Relaxed structures: CaGeSe2

In CaGeSe2, every Se atom was replaced by S or Te. Each began in the structure of CaGeSe2, and the atoms and the lattice relaxed within its symmetry.

CaGeSe2 (Pm), relaxed in optB86b-vdW (VASP):
{"group": "Pm", "cell": {"a": 4.162, "b": 4.077, "c": 5.846, "beta": 90.87}, "sites": [["Ca", "1a", 0.9991, 0, 0.9996], ["Ge", "1b", 0.548, 0.5, 0.4705], ["Se", "1a", 0.9744, 0, 0.4972], ["Se", "1b", 0.5019, 0.5, 0.0143]]}

CaGeSe2 (Pm), relaxed in r2SCAN (VASP):
{"group": "Pm", "cell": {"a": 4.235, "b": 4.073, "c": 5.916, "beta": 91.25}, "sites": [["Ca", "1a", 0.0012, 0, 0.9994], ["Ge", "1b", 0.5585, 0.5, 0.4616], ["Se", "1a", 0.9579, 0, 0.4952], ["Se", "1b", 0.5058, 0.5, 0.0253]]}

CaGeSe2 (Pm), relaxed in SCAN+rVV10 (VASP):
{"group": "Pm", "cell": {"a": 4.182, "b": 4.068, "c": 5.871, "beta": 91.75}, "sites": [["Ca", "1a", 0.9963, 0, 0.0013], ["Ge", "1b", 0.558, 0.5, 0.4628], ["Se", "1a", 0.9688, 0, 0.498], ["Se", "1b", 0.5003, 0.5, 0.0195]]}

CaGeS2 (Pm), relaxed in optB86b-vdW (VASP):
{"group": "Pm", "cell": {"a": 4.0, "b": 3.913, "c": 5.614, "beta": 90.13}, "sites": [["Ca", "1a", 0.0074, 0, 0.9954], ["Ge", "1b", 0.5434, 0.5, 0.4707], ["S", "1a", 0.9625, 0, 0.4929], ["S", "1b", 0.5101, 0.5, 0.0225]]}

CaGeS2 (Pm), relaxed in r2SCAN (VASP):
{"group": "Pm", "cell": {"a": 4.077, "b": 3.907, "c": 5.673, "beta": 90.26}, "sites": [["Ca", "1a", 0.0132, 0, 0.0063], ["Ge", "1b", 0.5517, 0.5, 0.537], ["S", "1a", 0.9414, 0, 0.51], ["S", "1b", 0.5171, 0.5, 0.9651]]}

CaGeS2 (Pm), relaxed in SCAN+rVV10 (VASP):
{"group": "Pm", "cell": {"a": 4.038, "b": 3.895, "c": 5.642, "beta": 90.33}, "sites": [["Ca", "1a", 0.0077, 0, 0.9936], ["Ge", "1b", 0.5521, 0.5, 0.466], ["S", "1a", 0.9524, 0, 0.4912], ["S", "1b", 0.5112, 0.5, 0.0308]]}

CaGeTe2 (Pm), relaxed in optB86b-vdW (VASP):
{"group": "Pm", "cell": {"a": 4.453, "b": 4.345, "c": 6.247, "beta": 91.65}, "sites": [["Ca", "1a", 0.9885, 0, 0.0048], ["Ge", "1b", 0.5582, 0.5, 0.4664], ["Te", "1a", 0.9855, 0, 0.5021], ["Te", "1b", 0.4912, 0.5, 0.0083]]}

CaGeTe2 (Pm), relaxed in SCAN+rVV10 (VASP):
{"group": "Pm", "cell": {"a": 4.468, "b": 4.331, "c": 6.259, "beta": 91.44}, "sites": [["Ca", "1a", 0.9957, 0, 0.0031], ["Ge", "1b", 0.5567, 0.5, 0.4643], ["Te", "1a", 0.9738, 0, 0.5007], ["Te", "1b", 0.4972, 0.5, 0.0135]]}

CaGeS2 (Pm), held on the lattice of CaGeSe2, relaxed in PBEsol (Quantum ESPRESSO):
{"group": "Pm", "cell": {"a": 4.128, "b": 4.034, "c": 5.798, "beta": 90.7}, "sites": [["Ca", "1a", 0.0047, 0, 0.0004], ["Ge", "1b", 0.5603, 0.5, 0.4574], ["S", "1a", 0.9435, 0, 0.4888], ["S", "1b", 0.5149, 0.5, 0.035]]}

CaGeS2 (Pm), held on the lattice of CaGeSe2, relaxed in optB86b-vdW (VASP):
{"group": "Pm", "cell": {"a": 4.162, "b": 4.077, "c": 5.845, "beta": 90.87}, "sites": [["Ca", "1a", 0.0034, 0, 0.0005], ["Ge", "1b", 0.5593, 0.5, 0.4589], ["S", "1a", 0.9482, 0, 0.4902], ["S", "1b", 0.5125, 0.5, 0.032]]}

CaGeS2 (Pm), held on the lattice of CaGeSe2, relaxed in r2SCAN (VASP):
{"group": "Pm", "cell": {"a": 4.235, "b": 4.073, "c": 5.916, "beta": 91.26}, "sites": [["Ca", "1a", 0.004, 0, 0.0019], ["Ge", "1b", 0.5684, 0.5, 0.4517], ["S", "1a", 0.9339, 0, 0.4868], ["S", "1b", 0.5171, 0.5, 0.0412]]}

CaGeS2 (Pm), held on the lattice of CaGeSe2, relaxed in SCAN+rVV10 (VASP):
{"group": "Pm", "cell": {"a": 4.176, "b": 4.069, "c": 5.864, "beta": 91.42}, "sites": [["Ca", "1a", 0.0024, 0, 0.9991], ["Ge", "1b", 0.5666, 0.5, 0.4554], ["S", "1a", 0.9405, 0, 0.49], ["S", "1b", 0.514, 0.5, 0.0371]]}
